CsRbB2C14 (Imm2)

This crystal was built from CsBC7 (Amm2; itself made from CsC8 by substitution) by replacing 50% of the Cs by Rb in an ordered pattern.

How was it computed?
VASP relaxed the cell in PBEsol, with PBE PAW potentials (B, C, Rb_sv, Cs_sv), a 520 eV cutoff, Gaussian smearing of 0.02 eV. That geometry also served for the hybrid HSE06@PBE (GPAW).

Computing times, on virtual CPUs of a shared server
Method | k-points | One run
PBEsol (VASP) | 4×4×4 | not given
r2SCAN (GPAW) | 4×4×4 | 5 min on 4 CPUs
HSE06@PBE (GPAW) | 3×3×3 | 2.6 min on 4 CPUs
One run is the wall time to compute the 18-atom cell from scratch, at fixed geometry with those k-points, plus any analysis of its bands, orbitals and charges, which differs between methods.

The formation energy's elemental references include diamond-cubic C. In PBEsol, the conduction edge lies off the points of symmetry and was only roughly located, which at times puts the electron mass 10% or more off.

Where are the atoms?
The crystal is orthorhombic (Imm2). Its primitive cell in extended XYZ format, in Å:
18
Lattice="0 5.0567 0 5.7712 -2.5283 -4.374 -5.7712 2.5283 -4.374" pbc="T T T"
B 0.034 0 -1.483
B -0.034 2.528 -5.857
C -0.052 3.825 -5.108
C 0.052 1.296 -0.734
C -0.055 3.807 -3.674
C 0.055 1.279 -8.048
C -0.052 1.232 -5.108
C 0.052 3.76 -0.734
C 0.042 0 -7.31
C -0.042 2.528 -2.936
C -0.055 1.25 -3.674
C 0.055 3.778 -8.048
C -0.019 5.057 -5.842
C 0.019 2.528 -1.468
C -0.03 5.057 -2.975
C 0.03 2.528 -7.349
Rb -2.886 2.528 -4.227
Cs 2.886 2.528 -4.159

What is known of its stability?
At 0 K, the machine-learned potential PET-OMat-S finds it unstable, with imaginary vibration at the zone centre (down to 28i cm⁻¹).

What does the calculation predict?
Band gap (eV): PBEsol gives 0.46, HSE06@PBE gives 0.68
Formation energy (eV/atom): PBEsol gives −0.124
Volume per atom (Å³): PBEsol gives 14.18
Harmonic-mean electron mass (m_e): PBEsol gives 0.099

In PBEsol the gap is direct in this ordered cell; the valence edge is mainly C p; the conduction edge is mainly C p and B p. With 6×6×6 k-points in place of 4×4×4, PBEsol gives a band gap of 0.41 eV.